Relaxed structures: Mn2FeCo2Ni7

In Mn2FeCo2Ni7, one Mn atom in 8 (next to 12 Ni) was replaced by Cu or Mo. All runs used one cell of 48 atoms, in which the atoms and the lattice relaxed.

Mn2FeCo2Ni7 (P4mm), spin-polarized, relaxed in PBEsol:
{"group": "P4mm", "cell": {"a": 3.494, "c": 10.482}, "sites": [["Co", "2c", 0, 0.5, 0.8314], ["Fe", "1b", 0.5, 0.5, 0.6699], ["Mn", "1b", 0.5, 0.5, 0.3332], ["Mn", "1b", 0.5, 0.5, 0.9983], ["Ni", "1a", 0, 0, 0.3342], ["Ni", "1a", 0, 0, 0.6659], ["Ni", "1a", 0, 0, 0], ["Ni", "2c", 0, 0.5, 0.1657], ["Ni", "2c", 0, 0.5, 0.5021]]}

Cu substituting for Mn (next to 12 Ni) in Mn2FeCo2Ni7 (P4mm), 1 in 8, spin-polarized, relaxed in PBEsol:
{"group": "I4mm", "cell": {"a": 6.982, "c": 20.953}, "sites": [["Co", "8d", 0, 0.2498, 0.084], ["Co", "8d", 0, 0.2502, 0.5844], ["Cu", "2a", 0, 0, 0.333], ["Fe", "2a", 0, 0, 0.165], ["Fe", "2a", 0, 0, 0.665], ["Fe", "4b", 0, 0.5, 0.1657], ["Mn", "2a", 0, 0, 0.0009], ["Mn", "2a", 0, 0, 0.5011], ["Mn", "2a", 0, 0, 0.8334], ["Mn", "4b", 0, 0.5, 0.0003], ["Mn", "4b", 0, 0.5, 0.3334], ["Ni", "8c", 0.2497, 0.2497, 0.5], ["Ni", "8c", 0.2498, 0.2498, 0.167], ["Ni", "8c", 0.25, 0.25, 0.833], ["Ni", "8d", 0, 0.2496, 0.4171], ["Ni", "8d", 0, 0.2498, 0.7491], ["Ni", "8d", 0, 0.25, 0.249], ["Ni", "8d", 0, 0.25, 0.9171]]}

Cu substituting for Mn (next to 12 Ni) in Mn2FeCo2Ni7 (P4mm), 1 in 8, spin-polarized, relaxed in r2SCAN:
{"group": "I4mm", "cell": {"a": 7.008, "c": 21.665}, "sites": [["Co", "8d", 0, 0.2499, 0.5858], ["Co", "8d", 0, 0.2506, 0.0851], ["Cu", "2a", 0, 0, 0.3324], ["Fe", "2a", 0, 0, 0.1677], ["Fe", "2a", 0, 0, 0.6684], ["Fe", "4b", 0, 0.5, 0.1688], ["Mn", "2a", 0, 0, 0.4989], ["Mn", "2a", 0, 0, 0.833], ["Mn", "2a", 0, 0, 0.9976], ["Mn", "4b", 0, 0.5, 0.3329], ["Mn", "4b", 0, 0.5, 0.4978], ["Ni", "8c", 0.2485, 0.2485, 0.3324], ["Ni", "8c", 0.2492, 0.2492, 0.1698], ["Ni", "8c", 0.2498, 0.2498, 0.4982], ["Ni", "8d", 0, 0.2479, 0.415], ["Ni", "8d", 0, 0.2488, 0.2497], ["Ni", "8d", 0, 0.2502, 0.7495], ["Ni", "8d", 0, 0.2508, 0.9152]]}

Mo substituting for Mn (next to 12 Ni) in Mn2FeCo2Ni7 (P4mm), 1 in 8, spin-polarized, relaxed in PBEsol:
{"group": "I4mm", "cell": {"a": 7.005, "c": 21.027}, "sites": [["Co", "8d", 0, 0.2492, 0.5849], ["Co", "8d", 0, 0.2497, 0.0846], ["Fe", "2a", 0, 0, 0.1645], ["Fe", "2a", 0, 0, 0.6652], ["Fe", "4b", 0, 0.5, 0.164], ["Mn", "2a", 0, 0, 0.0008], ["Mn", "2a", 0, 0, 0.501], ["Mn", "2a", 0, 0, 0.8332], ["Mn", "4b", 0, 0.5, 0.0016], ["Mn", "4b", 0, 0.5, 0.3332], ["Mo", "2a", 0, 0, 0.3333], ["Ni", "8c", 0.2499, 0.2499, 0.8328], ["Ni", "8c", 0.2499, 0.2499, 0.5], ["Ni", "8c", 0.25, 0.25, 0.1672], ["Ni", "8d", 0, 0.25, 0.9172], ["Ni", "8d", 0, 0.2501, 0.7488], ["Ni", "8d", 0, 0.2504, 0.417], ["Ni", "8d", 0, 0.2507, 0.2487]]}

Mo substituting for Mn (next to 12 Ni) in Mn2FeCo2Ni7 (P4mm), 1 in 8, spin-polarized, relaxed in r2SCAN:
{"group": "I4mm", "cell": {"a": 7.036, "c": 21.65}, "sites": [["Co", "8d", 0, 0.2493, 0.5858], ["Co", "8d", 0, 0.2498, 0.0854], ["Fe", "2a", 0, 0, 0.1667], ["Fe", "2a", 0, 0, 0.6674], ["Fe", "4b", 0, 0.5, 0.1663], ["Mn", "2a", 0, 0, 0.4992], ["Mn", "2a", 0, 0, 0.833], ["Mn", "2a", 0, 0, 0.9987], ["Mn", "4b", 0, 0.5, 0.3329], ["Mn", "4b", 0, 0.5, 0.4997], ["Mo", "2a", 0, 0, 0.3337], ["Ni", "8c", 0.2496, 0.2496, 0.1697], ["Ni", "8c", 0.25, 0.25, 0.3322], ["Ni", "8c", 0.25, 0.25, 0.4984], ["Ni", "8d", 0, 0.2498, 0.249], ["Ni", "8d", 0, 0.25, 0.9157], ["Ni", "8d", 0, 0.25, 0.7489], ["Ni", "8d", 0, 0.2502, 0.4157]]}
